Relaxed structures: In2AlP2As

In In2AlP2As, every In atom was replaced by Ga or Sb. Each began in the structure of In2AlP2As, and the atoms and the lattice relaxed within its symmetry.

In2AlP2As (P-3m1), relaxed in HSE06:
{"group": "P-3m1", "cell": {"a": 3.787, "c": 9.531}, "sites": [["Al", "1a", 0, 0, 0], ["As", "1b", 0, 0, 0.5], ["In", "2d", "1/3", "2/3", 0.6872], ["P", "2d", "1/3", "2/3", 0.1416]]}

Ga2AlP2As (P-3m1), relaxed in HSE06:
{"group": "P-3m1", "cell": {"a": 3.62, "c": 9.099}, "sites": [["Al", "1a", 0, 0, 0], ["As", "1b", 0, 0, 0.5], ["Ga", "2d", "1/3", "2/3", 0.6844], ["P", "2d", "1/3", "2/3", 0.1588]]}

Sb2AlP2As (P-3m1), unstable to distortion according to a learned potential, relaxed in HSE06:
{"group": "P-3m1", "cell": {"a": 3.868, "c": 9.502}, "sites": [["Al", "1a", 0, 0, 0], ["As", "1b", 0, 0, 0.5], ["P", "2d", "1/3", "2/3", 0.1393], ["Sb", "2d", "1/3", "2/3", 0.6834]]}

Ga2AlP2As (P-3m1), held on the lattice of In2AlP2As, relaxed in HSE06:
{"group": "P-3m1", "cell": {"a": 3.787, "c": 9.529}, "sites": [["Al", "1a", 0, 0, 0], ["As", "1b", 0, 0, 0.5], ["Ga", "2d", "1/3", "2/3", 0.6896], ["P", "2d", "1/3", "2/3", 0.1569]]}
